Relaxed structures: YInAlN3

One point defect at a time was put into YInAlN3: N vacancy (next to 3 Al and 3 Y); Al vacancy; Al interstitial. The perfect cell has 24 atoms. Its lattice was held, and the atoms relaxed.

A neutral N vacancy (next to 3 Al and 3 Y) in YInAlN3 (P3m1), 24-atom cell, relaxed in PBE (VASP):
{"group": "P3m1", "cell": {"a": 6.526, "c": 7.866}, "sites": [["Al", "1b", "1/3", "2/3", 0.0027], ["Al", "3d", 0.3533, 0.1766, 0.0078], ["In", "1a", 0, 0, 0.3224], ["In", "3d", 0.0019, 0.501, 0.3275], ["N", "1b", "1/3", "2/3", 0.4966], ["N", "1c", "2/3", "1/3", 0.1408], ["N", "3d", 0.1648, 0.3295, 0.1333], ["N", "3d", 0.3331, 0.1665, 0.4936], ["N", "3d", 0.5013, 0.0025, 0.861], ["Y", "1c", "2/3", "1/3", 0.6752], ["Y", "3d", 0.1681, 0.3361, 0.6782]]}

A neutral Al vacancy in YInAlN3 (P3m1), 24-atom cell, spin-polarized, relaxed in PBE (VASP):
{"group": "P3m1", "cell": {"a": 6.526, "c": 7.866}, "sites": [["Al", "3d", 0.0114, 0.5057, 0.9998], ["In", "1c", "2/3", "1/3", 0.3375], ["In", "3d", 0.1626, 0.3252, 0.3159], ["N", "1a", 0, 0, 0.4925], ["N", "1b", "1/3", "2/3", 0.1474], ["N", "1c", "2/3", "1/3", 0.8498], ["N", "3d", 0.1809, 0.3618, 0.856], ["N", "3d", 0.3687, 0.1843, 0.1433], ["N", "3d", 0.5019, 0.0038, 0.4963], ["Y", "1b", "1/3", "2/3", 0.6567], ["Y", "3d", 0.3285, 0.1643, 0.693]]}

A neutral Al interstitial in YInAlN3 (P3m1), 24-atom cell, relaxed in PBE (VASP):
{"group": "P3", "cell": {"a": 6.526, "c": 7.866}, "sites": [["Al", "1a", 0, 0, 0.1046], ["Al", "1b", "1/3", "2/3", 0.0006], ["Al", "3d", 0.3938, 0.1734, 0.9799], ["In", "1a", 0, 0, 0.3954], ["In", "3d", 0.0044, 0.4988, 0.3205], ["N", "1a", 0, 0, 0.8655], ["N", "1b", "1/3", "2/3", 0.4904], ["N", "1c", "2/3", "1/3", 0.1377], ["N", "3d", 0.1454, 0.3538, 0.1141], ["N", "3d", 0.3426, 0.177, 0.5025], ["N", "3d", 0.4958, 0.4739, 0.8504], ["Y", "1c", "2/3", "1/3", 0.6545], ["Y", "3d", 0.1683, 0.3382, 0.6842]]}
